MgScPd5Pt (I212121)

This crystal was derived from MgScPd6 (P4/mmm) by replacing 16.7% of the Pd by Pt in an ordered pattern.

r2SCAN: meta-GGA DFT (our DFT code), gave the structure
HSE06: hybrid DFT (our DFT code), relaxed for itself
PBEsol: plane-wave DFT (our DFT code), relaxed for itself
MACE-MPA-0: machine-learned potential, relaxed for itself

Computing times, on virtual CPUs of a shared AMD EPYC server
Method | k-points | One run
r2SCAN (our DFT code) | 6×6×6 | 1.9 min on 2 CPUs
r2SCAN (VASP) | 6×6×6 | not given
PBEsol (our DFT code) | 6×6×6 | 2.8 min on 1 CPU
MS1 (VASP) | 6×6×6 | not given
r2SCAN+SOC (our DFT code) | 6×6×6 | 3.4 min on 6 CPUs
HSE06 (our DFT code) | 6×6×6 | 1.9 min on 16 CPUs
HSEsol (our DFT code) | 6×6×6 | 2 min on 16 CPUs
MACE-MPA-0 | n/a | under 1 s on 1 CPU
One run is the wall time to compute the 16-atom cell from scratch, at fixed geometry with those k-points, plus any analysis of its bands, orbitals and charges, which differs between methods.

HSE06 tends to make a metal's bands too wide and its moments too large, so a GGA is often nearer to measurement. The density of states is a broadened average over interpolated bands, and can be 20% or more from the value at the Fermi level itself.

The crystal is orthorhombic, I212121 (No. 24), with a = 5.593 Å, b = 5.593 Å, c = 15.800 Å. Its sites are Mg 4b (1/4, 0.500, 0); Sc 4a (0.752, 0, 1/4); Pd 4a (0.250, 0, 1/4), 4b (1/4, 0.997, 0), 4c (0, 1/4, 0.8759), 4c (0, 1/4, 0.1233), 4c (0, 1/4, 0.6253); Pt 4c (0, 1/4, 0.3757).

Property | Method and value
Formation energy (eV/atom) | r2SCAN gives −0.712, HSE06 gives −0.830, PBEsol gives −0.688, MACE-MPA-0 gives −0.700
Volume per atom (Å³) | r2SCAN gives 15.45, HSE06 gives 15.52, PBEsol gives 15.12, MACE-MPA-0 gives 16.12
Bulk modulus (GPa) | MACE-MPA-0 gives 128
Density of states within 0.4 eV of E_F (states/eV per atom) | r2SCAN gives 0.80, HSE06 gives 0.63, PBEsol gives 0.83

It has no band gap in r2SCAN. It has none in HSE06 or HSEsol either.

At 0 K, MACE-MPA-0 finds no imaginary vibration in a supercell of 64 atoms.